Relaxed structures: AgAsS

In AgAsS, every Ag atom was replaced by Cu or Au. Each began in the structure of AgAsS, and the atoms and the lattice relaxed within its symmetry.

AgAsS (Pnma), relaxed in PBEsol (VASP):
{"group": "Pnma", "cell": {"a": 11.858, "b": 3.885, "c": 5.913}, "sites": [["Ag", "4c", 0.1669, 0.25, 0.0617], ["As", "4c", 0.0121, 0.25, 0.363], ["S", "4c", 0.1592, 0.75, 0.7971]]}

CuAsS (Pnma), relaxed in PBEsol (VASP):
{"group": "Pnma", "cell": {"a": 11.263, "b": 3.76, "c": 5.366}, "sites": [["As", "4c", 0.0148, 0.25, 0.3478], ["Cu", "4c", 0.1755, 0.25, 0.063], ["S", "4c", 0.1694, 0.75, 0.829]]}

AuAsS (Pnma), relaxed in PBEsol (VASP):
{"group": "Pnma", "cell": {"a": 11.744, "b": 4.031, "c": 5.666}, "sites": [["As", "4c", 0.0126, 0.25, 0.3635], ["Au", "4c", 0.1617, 0.25, 0.0552], ["S", "4c", 0.1629, 0.75, 0.8061]]}

CuAsS (Pnma), held on the lattice of AgAsS, relaxed in PBEsol (VASP):
{"group": "Pnma", "cell": {"a": 11.858, "b": 3.886, "c": 5.912}, "sites": [["As", "4c", 0.0096, 0.25, 0.3531], ["Cu", "4c", 0.1904, 0.25, 0.0259], ["S", "4c", 0.172, 0.75, 0.806]]}
